Relaxed structures: Ca2PtAuN

In Ca2PtAuN, one N atom in 8 was replaced by C, P or S. All runs used one cell of 40 atoms, in which the atoms and the lattice relaxed.

Ca2PtAuN (P4/mmm), relaxed in HSE03:
{"group": "P4/mmm", "cell": {"a": 5.022, "c": 3.854}, "sites": [["Au", "1c", 0.5, 0.5, 0], ["Ca", "2e", 0, 0.5, 0.5], ["N", "1b", 0, 0, 0.5], ["Pt", "1a", 0, 0, 0]]}

Ca2PtAuN (P4/mmm), relaxed in HSE06:
{"group": "P4/mmm", "cell": {"a": 5.019, "c": 3.853}, "sites": [["Au", "1c", 0.5, 0.5, 0], ["Ca", "2e", 0, 0.5, 0.5], ["N", "1b", 0, 0, 0.5], ["Pt", "1a", 0, 0, 0]]}

C substituting for N in Ca2PtAuN (P4/mmm), 1 in 8, relaxed in r2SCAN:
{"group": "I4/mmm", "cell": {"a": 10.024, "c": 15.407}, "sites": [["Au", "16m", 0.2495, 0.2495, 0.1251], ["C", "2b", 0, 0, 0.5], ["Ca", "8i", 0, 0.2482, 0], ["Ca", "8j", 0, 0.2569, 0.5], ["Ca", "16n", 0, 0.2496, 0.2493], ["N", "2a", 0, 0, 0], ["N", "4c", 0, 0.5, 0], ["N", "4d", 0, 0.5, 0.25], ["N", "4e", 0, 0, 0.2533], ["Pt", "4e", 0, 0, 0.1267], ["Pt", "4e", 0, 0, 0.3793], ["Pt", "8g", 0, 0.5, 0.1253]]}

C substituting for N in Ca2PtAuN (P4/mmm), 1 in 8, relaxed in PBEsol:
{"group": "I4/mmm", "cell": {"a": 9.931, "c": 15.284}, "sites": [["Au", "16m", 0.2498, 0.2498, 0.1251], ["C", "2b", 0, 0, 0.5], ["Ca", "8i", 0, 0.2487, 0], ["Ca", "8j", 0, 0.2558, 0.5], ["Ca", "16n", 0, 0.2495, 0.2494], ["N", "2a", 0, 0, 0], ["N", "4c", 0, 0.5, 0], ["N", "4d", 0, 0.5, 0.25], ["N", "4e", 0, 0, 0.2522], ["Pt", "4e", 0, 0, 0.126], ["Pt", "4e", 0, 0, 0.3784], ["Pt", "8g", 0, 0.5, 0.1252]]}

C substituting for N in Ca2PtAuN (P4/mmm), 1 in 8, relaxed in HSE03:
{"group": "I4/mmm", "cell": {"a": 10.086, "c": 15.404}, "sites": [["Au", "16m", 0.2497, 0.2497, 0.125], ["C", "2b", 0, 0, 0.5], ["Ca", "8i", 0, 0.2477, 0], ["Ca", "8j", 0, 0.2582, 0.5], ["Ca", "16n", 0, 0.2497, 0.2491], ["N", "2a", 0, 0, 0], ["N", "4c", 0, 0.5, 0], ["N", "4d", 0, 0.5, 0.25], ["N", "4e", 0, 0, 0.2543], ["Pt", "4e", 0, 0, 0.1271], ["Pt", "4e", 0, 0, 0.3799], ["Pt", "8g", 0, 0.5, 0.1253]]}

C substituting for N in Ca2PtAuN (P4/mmm), 1 in 8, relaxed in HSE06:
{"group": "I4/mmm", "cell": {"a": 10.078, "c": 15.407}, "sites": [["Au", "16m", 0.2497, 0.2497, 0.125], ["C", "2b", 0, 0, 0.5], ["Ca", "8i", 0, 0.2476, 0], ["Ca", "8j", 0, 0.2585, 0.5], ["Ca", "16n", 0, 0.2498, 0.249], ["N", "2a", 0, 0, 0], ["N", "4c", 0, 0.5, 0], ["N", "4d", 0, 0.5, 0.25], ["N", "4e", 0, 0, 0.2547], ["Pt", "4e", 0, 0, 0.1273], ["Pt", "4e", 0, 0, 0.3801], ["Pt", "8g", 0, 0.5, 0.1253]]}

P substituting for N in Ca2PtAuN (P4/mmm), 1 in 8, relaxed in r2SCAN:
40
Lattice="10.1118 -0.0002 0 0.0001 -10.0627 0 -5.056 5.0314 -7.8405" pbc="T T T"
Au -2.491 -2.508 -7.823
Pt -0.08 0.002 -7.773
Au -2.493 2.517 -7.825
Ca -2.233 -5.028 -5.874
N 0.102 -5.028 -5.874
Ca 2.454 -5.028 -5.874
P 5.234 -5.022 -5.874
Ca 0.06 -2.51 -5.874
Ca 5.047 -2.337 -5.874
Ca -2.543 0.005 -5.874
N -0.008 0.004 -5.874
Ca 2.51 0.005 -5.874
N 5.022 0.006 -5.874
Ca 5.047 2.35 -5.874
Ca 0.06 2.516 -5.874
Pt -0.08 0.002 -3.976
Au 2.586 -7.501 -3.883
Pt 0.015 -5.029 -3.898
Au 2.584 -2.552 -3.883
Au -2.491 -2.508 -3.925
Pt 5.018 0.004 -3.898
Au -2.493 2.517 -3.924
Pt 4.772 -5.04 -3.749
N -0.016 0.002 -2.08
Ca -0.011 -7.546 -1.999
N -0.044 -5.03 -1.954
Ca -0.011 -2.514 -2.001
Ca 2.489 0.003 -1.977
N 5.012 0.001 -1.954
Ca 7.527 0.002 -2.047
Ca 5.045 -7.546 -1.907
Ca 2.471 -5.029 -1.861
Ca 7.545 -5.029 -1.931
Ca 5.045 -2.515 -1.909
N 5.04 -5.03 -1.828
Pt 9.827 -0.009 -0.159
Au 7.64 -7.583 -0.025
Pt 10.074 -5.028 -0.01
Au 7.642 -2.47 -0.026
Pt 5.071 0.002 -0.01

P substituting for N in Ca2PtAuN (P4/mmm), 1 in 8, relaxed in PBEsol:
40
Lattice="10.0175 0.0036 0 -0.0036 -9.9732 0 -5.007 4.9848 -7.7746" pbc="T T T"
Au -2.469 -2.493 -7.75
Pt -0.071 0.008 -7.704
Au -2.467 2.488 -7.747
Ca -2.226 -4.986 -5.825
N 0.091 -4.982 -5.825
Ca 2.429 -4.985 -5.825
P 5.179 -4.988 -5.825
Ca 0.058 -2.489 -5.825
Ca 5 -2.329 -5.825
Ca -2.528 -0.002 -5.825
N -0.015 0.003 -5.825
Ca 2.484 0 -5.825
N 4.966 0.001 -5.825
Ca 5 2.33 -5.825
Ca 0.06 2.497 -5.825
Pt 0.013 -4.98 -3.867
Au -2.469 -2.493 -3.9
Pt -0.071 0.008 -3.946
Pt 4.96 0.006 -3.867
Au -2.467 2.488 -3.903
Au 2.569 -7.425 -3.85
Au 2.575 -2.554 -3.847
Pt 4.737 -4.968 -3.709
N -0.026 0.005 -2.069
Ca -0.01 -7.472 -1.988
Ca -0.008 -2.489 -1.984
Ca 2.464 0.003 -1.956
Ca 7.453 0.004 -2.037
Ca 4.999 -7.474 -1.892
N -0.047 -4.981 -1.938
Ca 7.471 -4.982 -1.919
Ca 5.001 -2.484 -1.887
N 4.964 0.008 -1.938
Ca 2.442 -4.984 -1.839
N 4.981 -4.98 -1.806
Pt 9.748 0.02 -0.166
Pt 5.02 -9.965 -0.009
Au 7.582 -7.539 -0.029
Pt 9.967 -4.979 -0.008
Au 7.579 -2.437 -0.026

P substituting for N in Ca2PtAuN (P4/mmm), 1 in 8, relaxed in HSE03:
40
Lattice="10.1608 0.0016 0 -0.0016 -10.1286 0 -5.0796 5.0635 -7.8487" pbc="T T T"
Au -2.524 -2.535 -7.833
Pt -0.063 0.006 -7.774
Au -2.522 2.535 -7.83
Ca -2.248 -5.062 -5.881
N 0.091 -5.062 -5.881
Ca 2.448 -5.061 -5.881
P 5.237 -5.069 -5.881
Ca 0.049 -2.534 -5.881
Ca 5.07 -2.35 -5.881
Ca -2.561 -0.002 -5.881
N -0.01 0.001 -5.881
Ca 2.532 0 -5.881
N 5.052 -0.003 -5.881
Ca 5.071 2.345 -5.881
Ca 0.051 2.539 -5.881
Pt -0.063 0.006 -3.987
Au 2.588 -7.556 -3.895
Pt 0.015 -5.06 -3.899
Au 2.592 -2.572 -3.891
Au -2.524 -2.535 -3.928
Pt 5.049 0.003 -3.899
Au -2.522 2.535 -3.931
Pt 4.851 -5.049 -3.74
N -0.023 0.005 -2.093
Ca -0.015 -7.585 -2.008
N -0.039 -5.058 -1.956
Ca -0.015 -2.532 -2.005
Ca 2.509 0.004 -1.985
N 5.042 0.008 -1.956
Ca 7.567 0.004 -2.04
Ca 5.065 -7.596 -1.907
Ca 2.486 -5.061 -1.872
Ca 7.588 -5.06 -1.927
Ca 5.066 -2.52 -1.904
N 5.057 -5.059 -1.819
Pt 9.932 0.016 -0.172
Au 7.671 -7.635 -0.021
Pt 10.128 -5.06 -0.013
Au 7.67 -2.491 -0.017
Pt 5.096 0.005 -0.013

P substituting for N in Ca2PtAuN (P4/mmm), 1 in 8, relaxed in HSE06:
40
Lattice="10.1503 0.0004 0 -0.0004 -10.1132 0 -5.075 5.0564 -7.8534" pbc="T T T"
Au -2.511 -2.529 -7.835
Pt -0.08 0.003 -7.782
Au -2.51 2.534 -7.835
Ca -2.241 -5.054 -5.884
N 0.095 -5.055 -5.884
Ca 2.447 -5.053 -5.884
P 5.237 -5.056 -5.884
Ca 0.055 -2.53 -5.884
Ca 5.068 -2.343 -5.884
Ca -2.557 0.002 -5.884
N -0.007 0.002 -5.884
Ca 2.527 0.002 -5.884
N 5.045 0.001 -5.884
Ca 5.068 2.345 -5.884
Ca 0.056 2.534 -5.884
Pt -0.08 0.003 -3.986
Au -2.511 -7.579 -3.933
Au 2.601 -7.533 -3.893
Pt 0.008 -5.054 -3.9
Au 2.601 -2.574 -3.892
Au -2.511 -2.529 -3.933
Pt 5.037 0.003 -3.901
Pt 4.81 -5.051 -3.749
N -0.017 0.004 -2.088
Ca 7.559 0.004 -2.05
Ca -0.011 -7.578 -2.008
N -0.04 -5.052 -1.957
Ca -0.011 -2.528 -2.008
Ca 2.5 0.003 -1.988
N 5.035 0.005 -1.958
Ca 5.064 -7.585 -1.907
Ca 2.484 -5.053 -1.864
Ca 7.575 -5.053 -1.926
Ca 5.065 -2.521 -1.906
N 5.058 -5.052 -1.827
Pt 9.886 0.005 -0.166
Au 7.676 -7.63 -0.023
Pt 10.112 -5.054 -0.014
Au 7.677 -2.477 -0.022
Pt 5.084 0.003 -0.014

S substituting for N in Ca2PtAuN (P4/mmm), 1 in 8, relaxed in r2SCAN:
40
Lattice="10.1085 -0.0001 0 0.0001 -9.9683 0 -5.0543 4.9842 -7.8617" pbc="T T T"
Au 2.405 -2.475 -7.836
Pt 0.237 0.003 -7.819
Au 2.405 2.478 -7.836
Ca -2.448 -4.982 -5.9
N -0.087 -4.98 -5.9
Ca 2.275 -4.982 -5.9
S 4.886 -4.98 -5.9
Ca -0.088 -2.462 -5.9
Ca 5.013 -2.35 -5.9
Ca -2.504 0.003 -5.9
N -0.057 0.006 -5.9
Ca 2.527 0.002 -5.9
N 5.089 0.004 -5.9
Ca 5.012 2.357 -5.9
Ca -0.088 2.468 -5.9
Au 2.405 -2.475 -3.964
Pt 0.237 0.003 -3.98
Au 2.405 2.478 -3.963
Au 7.451 -7.402 -3.9
Pt 0.027 -4.982 -3.922
Au 7.452 -2.563 -3.899
Pt 5.124 0.002 -3.923
Pt 5.478 -4.982 -3.752
N -0.053 -0.002 -2.062
Ca 2.598 0.001 -2.095
Ca -0.029 -7.488 -2.011
N 0.044 -4.984 -1.968
Ca -0.029 -2.477 -2.011
N 5.099 0 -1.97
Ca 7.621 0.001 -1.993
Ca 5.025 -7.462 -1.927
Ca 2.567 -4.983 -1.945
N 5.001 -4.986 -1.876
Ca 5.025 -2.504 -1.927
Ca 7.653 -4.983 -1.843
Pt 0.424 0.003 -0.186
Au 2.398 -7.547 -0.039
Pt 0.069 -4.982 -0.015
Au 2.397 -2.417 -0.038
Pt 5.081 0.002 -0.015

S substituting for N in Ca2PtAuN (P4/mmm), 1 in 8, relaxed in PBEsol:
40
Lattice="10.0173 0.0001 0 -0.0001 -9.8894 0 -5.0086 4.9447 -7.7877" pbc="T T T"
Au 2.365 -2.446 -7.755
Au 2.365 2.451 -7.756
Pt 0.206 0.002 -7.746
Ca -2.429 -4.942 -5.844
N -0.079 -4.941 -5.844
Ca 2.263 -4.942 -5.844
S 4.833 -4.941 -5.844
Ca -0.092 -2.451 -5.844
Ca 4.968 -2.341 -5.844
Ca -2.473 0.003 -5.844
N -0.022 0.003 -5.844
Ca 2.522 0.003 -5.844
N 5.066 0.003 -5.844
Ca 4.968 2.347 -5.844
Ca -0.092 2.456 -5.844
Au 7.375 -7.328 -3.861
Pt 0.028 -4.943 -3.886
Au 7.375 -2.557 -3.861
Au 2.365 -2.446 -3.933
Pt 0.206 0.002 -3.942
Pt 5.088 0.002 -3.888
Au 2.365 2.451 -3.933
Pt 5.433 -4.943 -3.718
Ca 2.584 0.002 -2.08
Ca -0.034 -7.426 -1.987
Ca -0.034 -2.46 -1.987
N -0.041 0 -2.044
N 5.063 0.001 -1.952
Ca 7.558 0.002 -1.969
Ca 4.974 -7.405 -1.914
N 0.055 -4.944 -1.948
Ca 2.549 -4.943 -1.932
N 4.968 -4.944 -1.857
Ca 4.974 -2.481 -1.914
Ca 7.592 -4.943 -1.821
Pt 0.424 0.002 -0.183
Au 2.366 -7.502 -0.04
Pt 0.08 -4.943 -0.012
Au 2.367 -2.383 -0.04
Pt 5.036 0.002 -0.015

S substituting for N in Ca2PtAuN (P4/mmm), 1 in 8, relaxed in HSE03:
40
Lattice="10.1532 0.0004 0 -0.0004 -10.0192 0 -5.0764 5.0094 -7.8742" pbc="T T T"
Au 2.418 -2.485 -7.848
Pt 0.24 0.002 -7.829
Au 2.418 2.49 -7.848
Ca -2.455 -5.008 -5.909
N -0.086 -5.007 -5.909
Ca 2.28 -5.008 -5.909
S 4.906 -5.007 -5.909
Ca -0.087 -2.477 -5.909
Ca 5.034 -2.359 -5.909
Ca -2.513 0.002 -5.909
N -0.061 0.003 -5.909
Ca 2.536 0.002 -5.909
N 5.112 0.003 -5.909
Ca 5.034 2.364 -5.909
Ca -0.086 2.482 -5.909
Au 2.418 -2.485 -3.971
Pt 0.24 0.002 -3.989
Au 2.418 2.49 -3.971
Au 7.481 -7.437 -3.906
Pt 0.029 -5.007 -3.927
Au 7.481 -2.578 -3.905
Pt 5.144 0.002 -3.928
Pt 5.486 -5.008 -3.754
N -0.043 0.002 -2.068
Ca 2.609 0.002 -2.094
Ca -0.028 -7.523 -2.016
N 0.043 -5.008 -1.971
Ca -0.028 -2.492 -2.017
N 5.12 0.002 -1.974
Ca 7.66 0.002 -1.998
Ca 5.049 -7.501 -1.928
Ca 2.583 -5.008 -1.946
N 5.033 -5.007 -1.876
Ca 7.685 -5.007 -1.85
Ca 5.049 -2.514 -1.928
Pt 0.409 0.001 -0.19
Au 2.404 -7.588 -0.039
Pt 0.067 -5.007 -0.016
Au 2.404 -2.427 -0.039
Pt 5.105 0.002 -0.018

S substituting for N in Ca2PtAuN (P4/mmm), 1 in 8, relaxed in HSE06:
40
Lattice="10.1482 0.0003 0 -0.0003 -10.0023 0 -5.0739 5.001 -7.8794" pbc="T T T"
Au 2.405 -2.478 -7.852
Au 2.406 2.483 -7.852
Pt 0.263 0.002 -7.836
Ca -2.451 -4.999 -5.913
N -0.087 -4.999 -5.913
Ca 2.279 -4.999 -5.913
S 4.907 -4.998 -5.913
Ca -0.09 -2.47 -5.913
Ca 5.026 -2.354 -5.913
Ca -2.51 0.002 -5.913
N -0.07 0.003 -5.913
Ca 2.533 0.002 -5.913
N 5.108 0.003 -5.913
Ca 5.027 2.359 -5.913
Ca -0.09 2.475 -5.913
Au 2.405 -2.478 -3.974
Pt 0.263 0.002 -3.99
Au 2.406 2.483 -3.974
Au 7.468 -7.423 -3.905
Pt 0.036 -4.999 -3.929
Au 7.468 -2.575 -3.905
Pt 5.148 0.002 -3.93
Pt 5.495 -4.999 -3.759
N -0.042 0.001 -2.065
Ca 2.611 0.002 -2.096
Ca -0.031 -7.513 -2.019
N 0.046 -4.999 -1.972
Ca -0.031 -2.486 -2.02
N 5.12 0.002 -1.975
Ca 7.658 0.002 -1.998
Ca 5.043 -7.487 -1.927
Ca 2.584 -4.999 -1.949
N 5.032 -4.999 -1.882
Ca 7.684 -4.999 -1.85
Ca 5.043 -2.511 -1.927
Pt 0.421 0.002 -0.188
Au 2.394 -7.576 -0.041
Pt 0.074 -4.999 -0.017
Au 2.394 -2.422 -0.041
Pt 5.11 0.002 -0.018
